Relaxed structures: ZnGa2O4

In ZnGa2O4, one Ga atom in 8 was replaced by Sc, Zr or Hf. All runs used one cell of 28 atoms, in which the atoms and the lattice relaxed.

Sc substituting for Ga in ZnGa2O4 (Fd-3m), 1 in 8, relaxed in r2SCAN (our DFT code):
{"group": "P2/m", "cell": {"a": 5.941, "b": 5.913, "c": 8.372, "beta": 90.39}, "sites": [["Ga", "1b", 0, 0.5, 0], ["Ga", "1e", 0.5, 0.5, 0], ["Ga", "1g", 0.5, 0, 0.5], ["Ga", "4o", 0.2542, 0.2509, 0.2473], ["O", "2m", 0.0298, 0, 0.2507], ["O", "2m", 0.4796, 0, 0.2611], ["O", "2n", 0.0248, 0.5, 0.2384], ["O", "2n", 0.4785, 0.5, 0.2353], ["O", "4o", 0.2507, 0.2751, 0.0108], ["O", "4o", 0.2606, 0.234, 0.4852], ["Sc", "1c", 0, 0, 0.5], ["Zn", "2m", 0.2493, 0, 0.8781], ["Zn", "2n", 0.2522, 0.5, 0.6266]]}

Sc substituting for Ga in ZnGa2O4 (Fd-3m), 1 in 8, relaxed in PBEsol (our DFT code):
{"group": "P2/m", "cell": {"a": 5.943, "b": 5.92, "c": 8.38, "beta": 90.31}, "sites": [["Ga", "1b", 0, 0.5, 0], ["Ga", "1e", 0.5, 0.5, 0], ["Ga", "1g", 0.5, 0, 0.5], ["Ga", "4o", 0.2536, 0.2509, 0.2475], ["O", "2m", 0.0283, 0, 0.2514], ["O", "2m", 0.4796, 0, 0.2609], ["O", "2n", 0.0239, 0.5, 0.2388], ["O", "2n", 0.4787, 0.5, 0.2358], ["O", "4o", 0.2506, 0.2744, 0.0106], ["O", "4o", 0.2596, 0.2341, 0.4858], ["Sc", "1c", 0, 0, 0.5], ["Zn", "2m", 0.2493, 0, 0.8779], ["Zn", "2n", 0.2525, 0.5, 0.6262]]}

Sc substituting for Ga in ZnGa2O4 (Fd-3m), 1 in 8, relaxed in GAM (VASP):
{"group": "P2/m", "cell": {"a": 6.085, "b": 6.066, "c": 8.55, "beta": 90.27}, "sites": [["Ga", "1b", 0, 0.5, 0], ["Ga", "1e", 0.5, 0.5, 0], ["Ga", "1g", 0.5, 0, 0.5], ["Ga", "4o", 0.2531, 0.251, 0.2487], ["O", "2m", 0.0289, 0, 0.2533], ["O", "2m", 0.4772, 0, 0.2617], ["O", "2n", 0.0254, 0.5, 0.2387], ["O", "2n", 0.4766, 0.5, 0.2359], ["O", "4o", 0.2506, 0.2759, 0.0117], ["O", "4o", 0.2582, 0.2311, 0.4864], ["Sc", "1c", 0, 0, 0.5], ["Zn", "2m", 0.2492, 0, 0.8778], ["Zn", "2n", 0.2527, 0.5, 0.6258]]}

Sc substituting for Ga in ZnGa2O4 (Fd-3m), 1 in 8, relaxed in r2SCAN+D3(BJ) (our DFT code):
{"group": "P2/m", "cell": {"a": 5.924, "b": 5.896, "c": 8.349, "beta": 90.39}, "sites": [["Ga", "1b", 0, 0.5, 0], ["Ga", "1e", 0.5, 0.5, 0], ["Ga", "1g", 0.5, 0, 0.5], ["Ga", "4o", 0.2542, 0.2509, 0.2473], ["O", "2m", 0.0296, 0, 0.2506], ["O", "2m", 0.4798, 0, 0.261], ["O", "2n", 0.0246, 0.5, 0.2386], ["O", "2n", 0.4787, 0.5, 0.2354], ["O", "4o", 0.2507, 0.2749, 0.0107], ["O", "4o", 0.2607, 0.2343, 0.4853], ["Sc", "1c", 0, 0, 0.5], ["Zn", "2m", 0.2494, 0, 0.878], ["Zn", "2n", 0.2519, 0.5, 0.6267]]}

Sc substituting for Ga in ZnGa2O4 (Fd-3m), 1 in 8, relaxed in HSE06 (our DFT code):
{"group": "P2/m", "cell": {"a": 5.947, "b": 5.919, "c": 8.381, "beta": 90.38}, "sites": [["Ga", "1b", 0, 0.5, 0], ["Ga", "1e", 0.5, 0.5, 0], ["Ga", "1g", 0.5, 0, 0.5], ["Ga", "4o", 0.2542, 0.2509, 0.2472], ["O", "2m", 0.0303, 0, 0.2515], ["O", "2m", 0.4791, 0, 0.2613], ["O", "2n", 0.0253, 0.5, 0.2381], ["O", "2n", 0.4778, 0.5, 0.235], ["O", "4o", 0.2507, 0.2756, 0.0111], ["O", "4o", 0.2603, 0.2331, 0.4849], ["Sc", "1c", 0, 0, 0.5], ["Zn", "2m", 0.2491, 0, 0.8781], ["Zn", "2n", 0.2524, 0.5, 0.6263]]}

Zr substituting for Ga in ZnGa2O4 (Fd-3m), 1 in 8, relaxed in r2SCAN (our DFT code):
{"group": "P2/m", "cell": {"a": 6.022, "b": 5.949, "c": 8.457, "beta": 90.94}, "sites": [["Ga", "1b", 0, 0.5, 0], ["Ga", "1e", 0.5, 0.5, 0], ["Ga", "1g", 0.5, 0, 0.5], ["Ga", "4o", 0.2587, 0.2527, 0.2428], ["O", "2m", 0.0298, 0, 0.2519], ["O", "2m", 0.4767, 0, 0.2637], ["O", "2n", 0.0303, 0.5, 0.2368], ["O", "2n", 0.4804, 0.5, 0.235], ["O", "4o", 0.2516, 0.2754, 0.0097], ["O", "4o", 0.2594, 0.2347, 0.486], ["Zn", "2m", 0.2541, 0, 0.8782], ["Zn", "2n", 0.2469, 0.5, 0.6325], ["Zr", "1c", 0, 0, 0.5]]}

Zr substituting for Ga in ZnGa2O4 (Fd-3m), 1 in 8, relaxed in PBEsol (our DFT code):
{"group": "P2/m", "cell": {"a": 6.022, "b": 5.957, "c": 8.463, "beta": 90.81}, "sites": [["Ga", "1b", 0, 0.5, 0], ["Ga", "1e", 0.5, 0.5, 0], ["Ga", "1g", 0.5, 0, 0.5], ["Ga", "4o", 0.2578, 0.2527, 0.2432], ["O", "2m", 0.0273, 0, 0.2527], ["O", "2m", 0.4762, 0, 0.2638], ["O", "2n", 0.0293, 0.5, 0.2374], ["O", "2n", 0.4806, 0.5, 0.2356], ["O", "4o", 0.2515, 0.2747, 0.0095], ["O", "4o", 0.258, 0.2349, 0.4871], ["Zn", "2m", 0.2546, 0, 0.8782], ["Zn", "2n", 0.2473, 0.5, 0.6324], ["Zr", "1c", 0, 0, 0.5]]}

Zr substituting for Ga in ZnGa2O4 (Fd-3m), 1 in 8, relaxed in GAM (VASP):
{"group": "P2/m", "cell": {"a": 6.155, "b": 6.105, "c": 8.664, "beta": 90.58}, "sites": [["Ga", "1b", 0, 0.5, 0], ["Ga", "1e", 0.5, 0.5, 0], ["Ga", "1g", 0.5, 0, 0.5], ["Ga", "4o", 0.256, 0.2529, 0.242], ["O", "2m", 0.0252, 0, 0.2562], ["O", "2m", 0.4723, 0, 0.264], ["O", "2n", 0.0293, 0.5, 0.2368], ["O", "2n", 0.4777, 0.5, 0.2352], ["O", "4o", 0.2513, 0.2758, 0.0102], ["O", "4o", 0.2551, 0.2309, 0.4879], ["Zn", "2m", 0.2546, 0, 0.8777], ["Zn", "2n", 0.2496, 0.5, 0.6311], ["Zr", "1c", 0, 0, 0.5]]}

Zr substituting for Ga in ZnGa2O4 (Fd-3m), 1 in 8, relaxed in r2SCAN+D3(BJ) (our DFT code):
{"group": "P2/m", "cell": {"a": 6.005, "b": 5.93, "c": 8.432, "beta": 90.99}, "sites": [["Ga", "1b", 0, 0.5, 0], ["Ga", "1e", 0.5, 0.5, 0], ["Ga", "1g", 0.5, 0, 0.5], ["Ga", "4o", 0.2589, 0.2526, 0.2428], ["O", "2m", 0.0301, 0, 0.2514], ["O", "2m", 0.4773, 0, 0.2636], ["O", "2n", 0.0302, 0.5, 0.2369], ["O", "2n", 0.4809, 0.5, 0.235], ["O", "4o", 0.2516, 0.2752, 0.0095], ["O", "4o", 0.2597, 0.2352, 0.4858], ["Zn", "2m", 0.2541, 0, 0.878], ["Zn", "2n", 0.2463, 0.5, 0.6327], ["Zr", "1c", 0, 0, 0.5]]}

Zr substituting for Ga in ZnGa2O4 (Fd-3m), 1 in 8, relaxed in HSE06 (our DFT code):
{"group": "P2/m", "cell": {"a": 6.026, "b": 5.956, "c": 8.47, "beta": 90.89}, "sites": [["Ga", "1b", 0, 0.5, 0], ["Ga", "1e", 0.5, 0.5, 0], ["Ga", "1g", 0.5, 0, 0.5], ["Ga", "4o", 0.2584, 0.2527, 0.2428], ["O", "2m", 0.0298, 0, 0.2532], ["O", "2m", 0.4757, 0, 0.264], ["O", "2n", 0.0307, 0.5, 0.2364], ["O", "2n", 0.4796, 0.5, 0.2348], ["O", "4o", 0.2516, 0.2759, 0.0102], ["O", "4o", 0.2584, 0.2333, 0.486], ["Zn", "2m", 0.254, 0, 0.8781], ["Zn", "2n", 0.2473, 0.5, 0.6322], ["Zr", "1c", 0, 0, 0.5]]}

Hf substituting for Ga in ZnGa2O4 (Fd-3m), 1 in 8, relaxed in r2SCAN (our DFT code):
{"group": "P2/m", "cell": {"a": 6.015, "b": 5.951, "c": 8.454, "beta": 90.78}, "sites": [["Ga", "1b", 0, 0.5, 0], ["Ga", "1e", 0.5, 0.5, 0], ["Ga", "1g", 0.5, 0, 0.5], ["Ga", "4o", 0.2577, 0.2527, 0.2432], ["Hf", "1c", 0, 0, 0.5], ["O", "2m", 0.0273, 0, 0.254], ["O", "2m", 0.4753, 0, 0.264], ["O", "2n", 0.03, 0.5, 0.237], ["O", "2n", 0.4796, 0.5, 0.2355], ["O", "4o", 0.2514, 0.2752, 0.0101], ["O", "4o", 0.2572, 0.2333, 0.4872], ["Zn", "2m", 0.2548, 0, 0.8782], ["Zn", "2n", 0.2473, 0.5, 0.6325]]}

Hf substituting for Ga in ZnGa2O4 (Fd-3m), 1 in 8, relaxed in PBEsol (our DFT code):
{"group": "P2/m", "cell": {"a": 6.016, "b": 5.959, "c": 8.461, "beta": 90.69}, "sites": [["Ga", "1b", 0, 0.5, 0], ["Ga", "1e", 0.5, 0.5, 0], ["Ga", "1g", 0.5, 0, 0.5], ["Ga", "4o", 0.2571, 0.2527, 0.2435], ["Hf", "1c", 0, 0, 0.5], ["O", "2m", 0.0256, 0, 0.2543], ["O", "2m", 0.4754, 0, 0.2639], ["O", "2n", 0.029, 0.5, 0.2375], ["O", "2n", 0.48, 0.5, 0.236], ["O", "4o", 0.2514, 0.2745, 0.0098], ["O", "4o", 0.2564, 0.2339, 0.4879], ["Zn", "2m", 0.2551, 0, 0.8782], ["Zn", "2n", 0.2476, 0.5, 0.6324]]}

Hf substituting for Ga in ZnGa2O4 (Fd-3m), 1 in 8, relaxed in GAM (VASP):
{"group": "P2/m", "cell": {"a": 6.146, "b": 6.107, "c": 8.651, "beta": 90.5}, "sites": [["Ga", "1b", 0, 0.5, 0], ["Ga", "1e", 0.5, 0.5, 0], ["Ga", "1g", 0.5, 0, 0.5], ["Ga", "4o", 0.2557, 0.2537, 0.2459], ["Hf", "1c", 0, 0, 0.5], ["O", "2m", 0.0231, 0, 0.2591], ["O", "2m", 0.4719, 0, 0.2652], ["O", "2n", 0.0293, 0.5, 0.238], ["O", "2n", 0.4777, 0.5, 0.237], ["O", "4o", 0.2513, 0.2756, 0.0123], ["O", "4o", 0.2525, 0.2294, 0.4896], ["Zn", "2m", 0.2546, 0, 0.8789], ["Zn", "2n", 0.2487, 0.5, 0.6315]]}

Hf substituting for Ga in ZnGa2O4 (Fd-3m), 1 in 8, relaxed in r2SCAN+D3(BJ) (our DFT code):
{"group": "P2/m", "cell": {"a": 5.999, "b": 5.933, "c": 8.43, "beta": 90.81}, "sites": [["Ga", "1b", 0, 0.5, 0], ["Ga", "1e", 0.5, 0.5, 0], ["Ga", "1g", 0.5, 0, 0.5], ["Ga", "4o", 0.2579, 0.2527, 0.2432], ["Hf", "1c", 0, 0, 0.5], ["O", "2m", 0.0274, 0, 0.2536], ["O", "2m", 0.4758, 0, 0.2639], ["O", "2n", 0.0299, 0.5, 0.2371], ["O", "2n", 0.48, 0.5, 0.2356], ["O", "4o", 0.2514, 0.275, 0.0098], ["O", "4o", 0.2575, 0.2338, 0.4871], ["Zn", "2m", 0.255, 0, 0.8781], ["Zn", "2n", 0.2469, 0.5, 0.6327]]}

Hf substituting for Ga in ZnGa2O4 (Fd-3m), 1 in 8, relaxed in HSE06 (our DFT code):
{"group": "P2/m", "cell": {"a": 6.022, "b": 5.958, "c": 8.47, "beta": 90.78}, "sites": [["Ga", "1b", 0, 0.5, 0], ["Ga", "1e", 0.5, 0.5, 0], ["Ga", "1g", 0.5, 0, 0.5], ["Ga", "4o", 0.2578, 0.2528, 0.243], ["Hf", "1c", 0, 0, 0.5], ["O", "2m", 0.0281, 0, 0.2546], ["O", "2m", 0.4746, 0, 0.2641], ["O", "2n", 0.0306, 0.5, 0.2365], ["O", "2n", 0.479, 0.5, 0.235], ["O", "4o", 0.2515, 0.2758, 0.0104], ["O", "4o", 0.2571, 0.2326, 0.4869], ["Zn", "2m", 0.2545, 0, 0.8781], ["Zn", "2n", 0.2475, 0.5, 0.6325]]}
